Relaxed structures from a DFT study of Ge on Zr's site in ZrO2 (P21/c)

They can include metastable forms and reference structures, such as a clean host or a free molecule. Learned potentials proposed many of the starting structures, and made any amorphous part.

A periodic cell (GeO48Zr23, charge +2), relaxed in HSE06:
72
Lattice="6.0144 -5.2253 -5.2696 6.0144 5.2253 -5.2696 3.4302 0 10.5104" pbc="T T T"
O 8.556 0.901 -7.106
Zr 10.249 -0.19 -6.788
Zr 7.389 2.383 -6.37
O 9.08 -1.772 -5.94
O 10.939 1.309 -5.425
O 6.264 -1.219 -5.175
O 11.447 -1.221 -5.131
O 6.176 4.153 -4.957
O 7.113 -3.858 -4.666
O 8.146 1.694 -4.485
Zr 9.821 2.853 -4.186
Zr 10.036 -2.289 -4.129
Zr 6.947 0.213 -3.757
Zr 12.137 0.284 -3.742
O 8.647 -0.987 -3.421
O 5.339 -4.046 -2.823
O 5.39 1.331 -2.755
O 10.559 1.358 -2.779
O 5.801 -1.383 -2.525
O 11.037 -1.307 -2.525
O 5.88 3.878 -2.462
O 7.652 -4.355 -2.017
O 7.731 0.884 -1.867
O 12.933 0.966 -1.874
O 2.566 0.96 -1.846
Zr 14.559 -0.253 -1.552
Zr 4.241 -0.203 -1.527
Zr 9.427 -0.224 -1.546
Zr 6.493 -2.846 -1.163
Zr 6.555 2.34 -1.097
O 3.048 -1.701 -0.784
O 8.204 -1.72 -0.829
O 8.212 3.529 -0.793
O 4.917 1.305 -0.111
O 10.108 1.277 -0.149
O 5.385 -1.256 0.108
O 10.545 -1.265 0.083
O 7.309 -3.552 0.683
O 7.279 1.7 0.775
O 12.464 1.686 0.754
Zr 8.961 -2.375 1.041
Zr 8.987 2.835 1.096
Zr 6.065 0.208 1.514
Zr 11.23 0.234 1.485
O 2.514 -0.882 1.817
O 7.746 -0.928 1.844
Ge 0.851 -0.102 1.834
O 12.877 -0.987 1.918
O 7.791 4.314 1.865
O 9.675 -3.852 2.441
O 9.674 1.348 2.474
O 4.481 1.379 2.48
O 4.888 -1.312 2.737
O 10.103 -1.293 2.688
O 10.114 3.892 2.797
O 6.822 0.904 3.4
Zr 3.39 -0.208 3.726
Zr 8.528 -0.188 3.722
Zr 10.832 -2.712 3.953
Zr 5.649 -2.815 4.16
Zr 5.647 2.385 4.158
O 7.349 -1.685 4.496
O 7.374 3.51 4.479
O 9.319 -3.779 5.049
O 4.069 1.267 5.094
O 9.229 1.336 5.117
O 4.536 -1.275 5.397
O 6.398 1.704 6.025
Zr 8.116 -2.362 6.377
Zr 8.097 2.829 6.369
Zr 5.206 0.224 6.772
O 6.905 -0.903 7.116

A periodic cell (GeO48Zr23), relaxed in HSE06:
72
Lattice="6.0144 -5.2253 -5.2696 6.0144 5.2253 -5.2696 3.4302 0 10.5104" pbc="T T T"
O 8.59 0.921 -7.132
Zr 10.27 -0.281 -6.786
Zr 7.318 -2.869 -6.401
Zr 7.404 2.373 -6.405
O 9.026 -1.743 -6
O 10.95 1.268 -5.481
O 11.348 -1.302 -5.115
O 6.218 -1.186 -5.144
O 6.243 4.315 -4.93
O 7.951 -3.657 -4.459
O 8.133 1.701 -4.495
Zr 9.761 -2.443 -4.151
Zr 9.809 2.853 -4.175
Zr 4.73 2.909 -4.138
Zr 12.065 0.21 -3.769
Zr 6.92 0.24 -3.745
O 8.598 -0.943 -3.417
O 5.52 -4.024 -2.944
O 5.37 1.335 -2.768
O 10.488 1.331 -2.815
O 5.796 -1.4 -2.511
O 10.951 -1.358 -2.514
O 5.839 3.862 -2.444
O 7.686 -4.39 -1.887
O 2.553 0.906 -1.863
O 7.693 0.889 -1.851
O 12.802 0.915 -1.898
Zr 4.246 -0.236 -1.546
Zr 9.405 -0.228 -1.547
Zr 14.555 -0.134 -1.53
Zr 6.512 -2.859 -1.15
Zr 6.5 2.374 -1.089
O 3.046 -1.701 -0.771
O 8.209 -1.735 -0.811
O 8.204 3.507 -0.769
O 10.083 1.267 -0.157
O 4.915 1.255 -0.128
O 5.382 -1.284 0.123
O 10.535 -1.27 0.114
O 7.271 -3.547 0.737
O 7.262 1.696 0.786
O 12.422 1.684 0.752
Zr 8.964 -2.397 1.081
Zr 8.955 2.851 1.121
Zr 6.053 0.22 1.509
Zr 11.213 0.217 1.5
Ge 1.04 0.176 1.692
O 7.75 -0.923 1.841
O 7.754 4.323 1.848
O 12.893 -0.952 1.886
O 2.541 -0.903 1.864
O 9.69 -3.907 2.405
O 4.481 1.318 2.487
O 9.672 1.325 2.472
O 4.896 -1.347 2.75
O 10.079 -1.347 2.741
O 10.083 3.878 2.814
O 6.842 0.942 3.382
Zr 8.527 -0.208 3.721
Zr 3.407 -0.232 3.762
Zr 5.628 -2.836 4.154
Zr 5.673 2.409 4.156
O 7.263 -1.625 4.481
O 7.403 3.563 4.503
O 9.024 -3.688 4.846
O 4.107 1.279 5.09
O 9.241 1.38 5.101
O 4.507 -1.275 5.414
O 6.443 1.726 6.024
Zr 8.149 -2.431 6.3
Zr 5.261 0.23 6.756
O 6.912 -0.933 7.107

A periodic cell (GeO48Zr23, charge -1, net moment 1 μB), relaxed in HSE06:
72
Lattice="6.0144 -5.2253 -5.2696 6.0144 5.2253 -5.2696 3.4302 0 10.5104" pbc="T T T"
O 8.511 0.871 -7.092
Zr 10.27 -0.217 -6.826
Zr 7.318 -2.855 -6.378
Zr 7.324 2.416 -6.37
O 9.047 -1.736 -6.039
O 10.927 1.263 -5.362
O 6.209 3.898 -5.247
O 6.242 -1.264 -5.136
O 11.392 -1.273 -5.135
O 8.087 -3.538 -4.46
O 8.102 1.743 -4.456
Zr 9.821 -2.381 -4.179
Zr 9.83 2.809 -4.186
Zr 6.907 0.22 -3.747
Zr 12.072 0.215 -3.739
O 8.633 -0.894 -3.437
O 5.357 1.323 -2.776
O 10.495 1.34 -2.767
O 5.27 -3.814 -2.66
O 5.843 -1.322 -2.51
O 10.956 -1.338 -2.514
O 5.75 3.814 -2.46
O 7.707 -4.336 -1.874
O 12.828 0.901 -1.873
O 2.532 0.884 -1.84
O 7.684 0.894 -1.842
Zr 4.243 -0.23 -1.55
Zr 9.386 -0.222 -1.538
Zr 14.583 -0.206 -1.538
Zr 6.447 -2.834 -1.118
Zr 6.476 2.39 -1.124
O 3.064 -1.74 -0.803
O 8.199 -1.732 -0.822
O 8.211 3.517 -0.818
O 4.922 1.264 -0.138
O 10.07 1.272 -0.14
O 5.383 -1.28 0.113
O 10.515 -1.269 0.118
O 7.262 -3.533 0.753
O 7.25 1.722 0.785
O 12.398 1.71 0.778
Zr 8.957 -2.395 1.077
Zr 8.963 2.844 1.087
Zr 6.059 0.231 1.511
Zr 11.203 0.225 1.527
Ge 1.241 0.268 1.686
O 2.676 -0.853 1.832
O 7.756 -0.906 1.817
O 12.904 -0.893 1.82
O 7.769 4.323 1.825
O 9.672 -3.894 2.434
O 4.492 1.341 2.488
O 9.624 1.348 2.483
O 4.949 -1.35 2.748
O 10.074 -1.352 2.743
O 10.118 3.883 2.702
O 6.822 0.907 3.401
Zr 8.525 -0.233 3.731
Zr 3.445 -0.232 3.761
Zr 5.642 -2.849 4.157
Zr 5.646 2.405 4.156
O 7.304 -1.685 4.458
O 7.3 3.556 4.462
O 9.092 -3.82 4.958
O 4.077 1.272 5.112
O 9.212 1.255 5.116
O 4.527 -1.269 5.373
O 6.412 1.725 6.032
Zr 8.152 2.891 6.34
Zr 8.15 -2.454 6.351
Zr 5.243 0.224 6.768
O 6.931 -0.911 7.086

A periodic cell (GeO48Zr23, charge -2), relaxed in HSE06:
72
Lattice="6.0144 -5.2253 -5.2696 6.0144 5.2253 -5.2696 3.4302 0 10.5104" pbc="T T T"
O 8.477 0.822 -7.064
Zr 10.273 -0.215 -6.817
Zr 7.348 -2.858 -6.354
Zr 7.325 2.403 -6.369
O 9.064 -1.72 -6.062
O 10.939 1.239 -5.318
O 6.14 3.796 -5.332
O 6.26 -1.286 -5.133
O 11.416 -1.275 -5.123
O 8.144 -3.452 -4.476
O 8.085 1.772 -4.429
Zr 9.831 -2.377 -4.182
Zr 9.844 2.812 -4.168
Zr 4.728 -2.468 -4.143
Zr 6.914 0.206 -3.746
Zr 12.066 0.211 -3.719
O 8.664 -0.856 -3.442
O 5.354 1.281 -2.774
O 10.493 1.348 -2.737
O 5.161 -3.758 -2.576
O 5.878 -1.331 -2.515
O 10.958 -1.333 -2.5
O 5.661 3.731 -2.428
O 7.734 -4.307 -1.8
O 2.541 0.859 -1.828
O 7.678 0.879 -1.824
O 12.821 0.885 -1.848
Zr 4.26 -0.25 -1.549
Zr 9.386 -0.223 -1.525
Zr 14.581 -0.221 -1.542
Zr 6.462 -2.858 -1.105
Zr 6.468 2.371 -1.109
O 3.071 -1.761 -0.808
O 8.209 -1.73 -0.808
O 8.211 3.494 -0.829
O 4.926 1.248 -0.13
O 10.067 1.268 -0.125
O 5.393 -1.283 0.113
O 10.518 -1.27 0.129
O 7.251 -3.51 0.805
O 7.248 1.725 0.811
O 12.386 1.725 0.802
Zr 8.968 -2.406 1.089
Zr 8.968 2.835 1.082
Zr 6.063 0.215 1.531
Zr 11.206 0.217 1.537
Ge 1.196 0.241 1.613
O 7.779 -0.894 1.817
O 12.91 -0.874 1.796
O 2.805 -0.823 1.832
O 7.781 4.33 1.823
O 9.684 -3.908 2.44
O 4.517 1.354 2.503
O 9.616 1.351 2.494
O 10.082 -1.366 2.747
O 10.139 3.879 2.68
O 5.025 -1.356 2.763
O 6.829 0.893 3.424
Zr 3.421 -0.223 3.744
Zr 8.534 -0.244 3.74
Zr 5.646 -2.842 4.167
Zr 5.641 2.401 4.159
O 7.319 -1.696 4.466
O 7.251 3.566 4.463
O 9.091 -3.831 4.953
O 9.212 1.21 5.129
O 4.083 1.271 5.129
O 4.525 -1.27 5.365
O 6.41 1.718 6.047
Zr 8.129 2.861 6.342
Zr 5.238 0.205 6.771
O 6.947 -0.915 7.082

A periodic cell (GeO48Zr23, charge +1, net moment 1 μB), relaxed in HSE06:
72
Lattice="6.0144 -5.2253 -5.2696 6.0144 5.2253 -5.2696 3.4302 0 10.5104" pbc="T T T"
O 8.599 0.911 -7.126
Zr 10.29 -0.254 -6.808
Zr 7.384 -2.831 -6.408
Zr 7.421 2.368 -6.409
O 9.047 -1.742 -6.019
O 10.948 1.276 -5.476
O 11.357 -1.292 -5.141
O 6.217 -1.203 -5.132
O 6.217 4.387 -4.98
O 7.874 -3.641 -4.472
O 8.124 1.726 -4.489
Zr 9.815 2.856 -4.175
Zr 9.783 -2.434 -4.144
Zr 12.063 0.213 -3.78
Zr 6.922 0.244 -3.738
O 8.602 -0.937 -3.432
O 5.494 -3.99 -2.945
O 10.498 1.329 -2.811
O 5.359 1.359 -2.759
O 5.787 -1.368 -2.496
O 10.952 -1.368 -2.535
O 5.894 3.901 -2.492
O 7.674 -4.389 -1.875
O 2.548 0.914 -1.853
O 12.812 0.88 -1.886
O 7.687 0.879 -1.844
Zr 9.406 -0.228 -1.553
Zr 14.522 -0.234 -1.603
Zr 4.253 -0.208 -1.519
Zr 6.517 -2.836 -1.137
Zr 6.51 2.383 -1.094
O 3.056 -1.702 -0.787
O 8.218 -1.74 -0.815
O 8.22 3.489 -0.791
O 10.081 1.263 -0.158
O 4.905 1.27 -0.115
O 5.39 -1.273 0.127
O 10.545 -1.273 0.101
O 7.263 -3.527 0.754
O 7.258 1.705 0.792
O 12.399 1.719 0.778
Zr 8.964 -2.391 1.084
Zr 8.976 2.822 1.092
Zr 6.06 0.213 1.52
Zr 11.218 0.208 1.495
Ge 1.02 0.151 1.735
O 2.56 -0.88 1.846
O 7.77 -0.905 1.837
O 7.758 4.31 1.809
O 12.913 -0.933 1.866
O 9.652 -3.885 2.467
O 4.475 1.322 2.502
O 9.672 1.318 2.476
O 10.106 -1.339 2.742
O 4.915 -1.352 2.751
O 10.095 3.864 2.776
O 6.82 0.882 3.425
Zr 8.552 -0.198 3.719
Zr 3.411 -0.233 3.756
Zr 5.626 -2.849 4.148
Zr 5.645 2.39 4.158
O 7.357 -1.736 4.455
O 7.404 3.493 4.465
O 8.97 -3.737 4.89
O 4.082 1.269 5.12
O 9.246 1.377 5.107
O 4.532 -1.273 5.392
O 6.421 1.743 6.049
Zr 8.093 -2.362 6.38
Zr 8.143 2.892 6.362
Zr 5.217 0.245 6.771
O 6.898 -0.885 7.1

A periodic cell (GeO48Zr23, charge +2), relaxed in DD-RSH-CAM:
72
Lattice="6.0144 -5.2253 -5.2696 6.0144 5.2253 -5.2696 3.4302 0 10.5104" pbc="T T T"
O 8.578 0.922 -7.137
Zr 10.25 -0.188 -6.784
Zr 7.401 2.375 -6.381
O 9.069 -1.757 -5.922
O 10.957 1.32 -5.437
O 6.245 -1.216 -5.159
O 11.434 -1.214 -5.118
O 6.141 4.163 -4.929
O 7.114 -3.89 -4.694
O 8.164 1.67 -4.517
Zr 9.813 2.859 -4.182
Zr 10.034 -2.281 -4.126
Zr 6.955 0.219 -3.763
Zr 12.143 0.286 -3.742
O 8.639 -0.991 -3.402
O 5.353 -4.059 -2.836
O 5.41 1.331 -2.766
O 10.58 1.364 -2.789
O 5.787 -1.392 -2.515
O 11.02 -1.309 -2.515
O 5.871 3.888 -2.444
O 7.652 -4.346 -2.035
O 7.746 0.906 -1.891
O 2.587 0.976 -1.871
O 12.945 0.987 -1.896
Zr 14.546 -0.256 -1.541
Zr 4.242 -0.208 -1.528
Zr 9.422 -0.227 -1.546
Zr 6.499 -2.85 -1.164
Zr 6.564 2.339 -1.097
O 3.035 -1.68 -0.762
O 8.19 -1.702 -0.808
O 8.202 3.543 -0.767
O 10.126 1.275 -0.164
O 4.937 1.309 -0.123
O 10.527 -1.269 0.097
O 5.365 -1.248 0.121
O 7.325 -3.572 0.664
O 12.479 1.666 0.727
O 7.297 1.676 0.751
Zr 8.956 -2.377 1.048
Zr 8.982 2.835 1.102
Zr 6.071 0.212 1.512
Zr 11.237 0.233 1.481
O 2.486 -0.904 1.839
Ge 0.835 -0.099 1.837
O 12.869 -1.007 1.939
O 7.736 -0.949 1.868
O 7.778 4.295 1.893
O 9.7 -3.851 2.43
O 9.696 1.345 2.461
O 4.497 1.379 2.466
O 4.865 -1.305 2.746
O 10.093 -1.289 2.703
O 10.093 3.893 2.819
O 6.84 0.927 3.375
Zr 3.374 -0.211 3.728
Zr 8.523 -0.189 3.724
Zr 10.843 -2.714 3.95
Zr 5.653 -2.813 4.156
Zr 5.648 2.381 4.155
O 7.334 -1.662 4.518
O 7.352 3.53 4.504
O 9.332 -3.779 5.043
O 4.082 1.266 5.078
O 9.246 1.343 5.1
O 4.518 -1.279 5.412
O 6.414 1.676 5.997
Zr 8.111 -2.363 6.376
Zr 8.091 2.827 6.372
Zr 5.211 0.221 6.767
O 6.891 -0.927 7.14

A periodic cell (GeO48Zr23), relaxed in DD-RSH-CAM:
72
Lattice="6.0144 -5.2253 -5.2696 6.0144 5.2253 -5.2696 3.4302 0 10.5104" pbc="T T T"
O 8.604 0.926 -7.163
Zr 10.265 -0.3 -6.779
Zr 7.334 -2.861 -6.425
Zr 7.419 2.347 -6.427
O 9.015 -1.721 -5.98
O 10.976 1.259 -5.5
O 11.331 -1.301 -5.078
O 6.195 -1.169 -5.136
O 6.21 4.368 -4.87
O 7.976 -3.643 -4.498
O 8.152 1.678 -4.519
Zr 9.795 2.861 -4.17
Zr 9.778 -2.426 -4.141
Zr 4.727 2.909 -4.121
Zr 6.93 0.24 -3.754
Zr 12.072 0.218 -3.767
O 8.589 -0.964 -3.392
O 5.554 -4.023 -2.967
O 5.386 1.295 -2.79
O 10.506 1.334 -2.834
O 5.779 -1.416 -2.497
O 10.941 -1.353 -2.491
O 5.743 3.788 -2.39
O 7.708 -4.359 -1.925
O 2.566 0.916 -1.879
O 7.71 0.904 -1.872
O 12.817 0.933 -1.91
Zr 4.243 -0.248 -1.549
Zr 9.4 -0.232 -1.543
Zr 14.552 -0.133 -1.516
Zr 6.516 -2.866 -1.154
Zr 6.501 2.353 -1.091
O 3.034 -1.693 -0.757
O 8.195 -1.717 -0.786
O 8.181 3.526 -0.748
O 10.103 1.263 -0.177
O 4.933 1.252 -0.143
O 5.363 -1.287 0.141
O 10.521 -1.277 0.127
O 7.29 -3.567 0.718
O 12.44 1.669 0.73
O 7.275 1.677 0.777
Zr 8.958 -2.398 1.085
Zr 8.943 2.858 1.132
Zr 6.055 0.221 1.509
Zr 11.222 0.215 1.486
Ge 1.07 0.244 1.641
O 12.868 -0.971 1.897
O 2.521 -0.899 1.866
O 7.734 -0.944 1.865
O 7.743 4.31 1.877
O 9.711 -3.914 2.387
O 4.497 1.321 2.468
O 9.689 1.318 2.45
O 10.062 -1.35 2.749
O 4.87 -1.344 2.768
O 10.057 3.866 2.846
O 6.853 0.957 3.367
Zr 8.517 -0.209 3.723
Zr 3.392 -0.231 3.766
Zr 5.63 -2.834 4.152
Zr 5.684 2.41 4.159
O 7.242 -1.6 4.502
O 7.4 3.578 4.53
O 9.049 -3.665 4.828
O 4.124 1.278 5.071
O 9.26 1.4 5.084
O 4.484 -1.277 5.434
O 6.454 1.711 6.012
Zr 8.149 -2.43 6.296
Zr 5.271 0.229 6.748
O 6.897 -0.954 7.125

A periodic cell (GeO48Zr23, charge -1, net moment 1 μB), relaxed in DD-RSH-CAM:
72
Lattice="6.0144 -5.2253 -5.2696 6.0144 5.2253 -5.2696 3.4302 0 10.5104" pbc="T T T"
O 8.518 0.882 -7.113
Zr 10.258 -0.217 -6.826
Zr 7.322 -2.852 -6.387
Zr 7.324 2.416 -6.374
O 9.036 -1.716 -6.018
O 10.937 1.266 -5.365
O 6.176 3.867 -5.263
O 6.23 -1.273 -5.126
O 11.38 -1.27 -5.121
O 8.107 -3.546 -4.482
O 8.11 1.727 -4.476
Zr 9.829 -2.368 -4.176
Zr 9.823 2.805 -4.19
Zr 6.911 0.216 -3.751
Zr 12.077 0.217 -3.741
O 8.623 -0.913 -3.414
O 5.371 1.314 -2.79
O 10.508 1.34 -2.777
O 5.283 -3.811 -2.659
O 5.834 -1.317 -2.502
O 10.94 -1.337 -2.503
O 5.707 3.79 -2.441
O 7.733 -4.303 -1.894
O 2.544 0.9 -1.859
O 7.7 0.915 -1.868
O 12.84 0.921 -1.898
Zr 4.241 -0.236 -1.551
Zr 9.378 -0.225 -1.534
Zr 14.575 -0.213 -1.536
Zr 6.442 -2.827 -1.119
Zr 6.478 2.382 -1.125
O 3.05 -1.719 -0.782
O 8.18 -1.711 -0.797
O 8.197 3.537 -0.799
O 10.086 1.272 -0.152
O 4.936 1.261 -0.149
O 5.371 -1.284 0.124
O 10.495 -1.27 0.131
O 7.274 -3.554 0.729
O 7.264 1.702 0.768
O 12.412 1.692 0.755
Zr 8.949 -2.394 1.079
Zr 8.958 2.843 1.089
Zr 6.066 0.232 1.508
Zr 11.21 0.229 1.524
Ge 1.3 0.313 1.694
O 2.674 -0.853 1.849
O 7.741 -0.928 1.842
O 12.891 -0.909 1.838
O 7.756 4.302 1.85
O 9.691 -3.894 2.42
O 4.509 1.342 2.478
O 9.636 1.349 2.473
O 10.104 3.887 2.704
O 4.938 -1.353 2.76
O 10.059 -1.353 2.755
O 6.833 0.925 3.382
Zr 8.517 -0.234 3.737
Zr 3.451 -0.238 3.773
Zr 5.651 -2.852 4.155
Zr 5.654 2.409 4.154
O 7.292 -1.665 4.483
O 7.268 3.587 4.489
O 9.105 -3.817 4.943
O 9.226 1.243 5.105
O 4.095 1.269 5.1
O 4.513 -1.268 5.38
O 6.424 1.705 6.012
Zr 8.137 2.888 6.343
Zr 8.146 -2.459 6.353
Zr 5.25 0.22 6.766
O 6.921 -0.929 7.103

A periodic cell (GeO48Zr23, charge -2), relaxed in DD-RSH-CAM:
72
Lattice="6.0144 -5.2253 -5.2696 6.0144 5.2253 -5.2696 3.4302 0 10.5104" pbc="T T T"
O 8.492 0.85 -7.095
Zr 10.266 -0.213 -6.817
Zr 7.352 -2.858 -6.358
Zr 7.323 2.399 -6.371
O 9.047 -1.688 -6.033
O 10.958 1.242 -5.326
O 6.114 3.769 -5.34
O 6.244 -1.294 -5.115
O 11.403 -1.276 -5.108
O 8.171 -3.477 -4.506
O 8.104 1.742 -4.459
Zr 9.831 -2.368 -4.179
Zr 9.841 2.811 -4.169
Zr 6.916 0.205 -3.746
Zr 12.072 0.215 -3.722
O 8.644 -0.886 -3.411
O 5.369 1.276 -2.787
O 10.509 1.346 -2.751
O 5.171 -3.751 -2.575
O 5.862 -1.323 -2.5
O 10.944 -1.328 -2.486
O 5.634 3.719 -2.411
O 2.557 0.886 -1.856
O 7.696 0.906 -1.852
O 12.837 0.909 -1.874
O 7.758 -4.274 -1.835
Zr 4.255 -0.252 -1.547
Zr 9.382 -0.224 -1.522
Zr 14.574 -0.226 -1.54
Zr 6.466 -2.857 -1.106
Zr 6.471 2.367 -1.111
O 3.052 -1.735 -0.783
O 8.191 -1.703 -0.78
O 8.193 3.522 -0.802
O 4.943 1.248 -0.142
O 10.083 1.273 -0.14
O 5.376 -1.286 0.127
O 10.5 -1.271 0.142
O 7.271 -3.537 0.777
O 7.266 1.7 0.784
O 12.404 1.699 0.775
Zr 8.963 -2.403 1.092
Zr 8.964 2.838 1.085
Zr 6.07 0.217 1.53
Zr 11.208 0.222 1.532
Ge 1.227 0.251 1.614
O 7.761 -0.921 1.846
O 12.892 -0.894 1.819
O 2.794 -0.85 1.864
O 7.763 4.303 1.851
O 9.698 -3.909 2.425
O 9.629 1.349 2.479
O 4.533 1.352 2.488
O 10.123 3.883 2.689
O 5.014 -1.351 2.779
O 10.067 -1.363 2.761
O 6.847 0.916 3.399
Zr 8.528 -0.25 3.746
Zr 3.421 -0.225 3.752
Zr 5.652 -2.843 4.164
Zr 5.645 2.4 4.155
O 7.304 -1.675 4.493
O 7.226 3.594 4.492
O 9.1 -3.822 4.933
O 9.231 1.2 5.116
O 4.1 1.274 5.115
O 4.51 -1.272 5.377
O 6.425 1.692 6.019
Zr 8.119 2.859 6.346
Zr 8.152 -2.468 6.372
Zr 5.24 0.207 6.77
O 6.93 -0.938 7.109

A periodic cell (GeO48Zr23, charge +1, net moment 1 μB), relaxed in DD-RSH-CAM:
72
Lattice="6.0144 -5.2253 -5.2696 6.0144 5.2253 -5.2696 3.4302 0 10.5104" pbc="T T T"
O 8.621 0.926 -7.157
Zr 10.294 -0.256 -6.803
Zr 7.405 -2.829 -6.409
Zr 7.438 2.353 -6.42
O 9.041 -1.724 -5.995
O 10.97 1.276 -5.491
O 11.343 -1.294 -5.12
O 6.197 -1.198 -5.115
O 6.192 4.39 -4.954
O 7.88 -3.659 -4.501
O 8.151 1.691 -4.521
Zr 9.803 2.861 -4.17
Zr 9.785 -2.426 -4.136
Zr 12.07 0.219 -3.781
Zr 6.931 0.247 -3.745
O 8.587 -0.962 -3.401
O 5.51 -3.986 -2.968
O 10.519 1.329 -2.825
O 5.38 1.355 -2.773
O 5.762 -1.366 -2.479
O 10.938 -1.365 -2.515
O 5.871 3.902 -2.468
O 7.685 -4.368 -1.912
O 2.569 0.945 -1.882
O 7.708 0.907 -1.876
O 12.841 0.908 -1.914
Zr 14.52 -0.249 -1.596
Zr 4.243 -0.21 -1.512
Zr 9.401 -0.231 -1.55
Zr 6.521 -2.842 -1.144
Zr 6.514 2.378 -1.097
O 3.04 -1.682 -0.762
O 8.197 -1.713 -0.784
O 8.2 3.514 -0.764
O 10.103 1.264 -0.175
O 4.921 1.272 -0.128
O 5.368 -1.274 0.144
O 10.527 -1.279 0.119
O 7.283 -3.555 0.724
O 7.277 1.674 0.76
O 12.415 1.696 0.752
Zr 8.955 -2.388 1.091
Zr 8.973 2.817 1.09
Zr 6.066 0.215 1.519
Zr 11.229 0.208 1.489
Ge 1.016 0.165 1.721
O 7.742 4.279 1.843
O 12.9 -0.965 1.896
O 2.526 -0.896 1.865
O 7.752 -0.932 1.868
O 9.674 -3.888 2.456
O 4.49 1.319 2.488
O 9.692 1.307 2.46
O 4.888 -1.35 2.763
O 10.093 -1.339 2.759
O 10.076 3.855 2.791
O 6.839 0.916 3.391
Zr 8.54 -0.206 3.726
Zr 3.396 -0.236 3.756
Zr 5.641 -2.845 4.146
Zr 5.651 2.385 4.159
O 7.327 -1.694 4.49
O 7.386 3.517 4.494
O 8.973 -3.724 4.871
O 4.098 1.27 5.106
O 9.265 1.385 5.091
O 4.51 -1.272 5.406
O 6.437 1.718 6.024
Zr 8.082 -2.351 6.378
Zr 8.145 2.898 6.365
Zr 5.225 0.246 6.767
O 6.877 -0.914 7.135
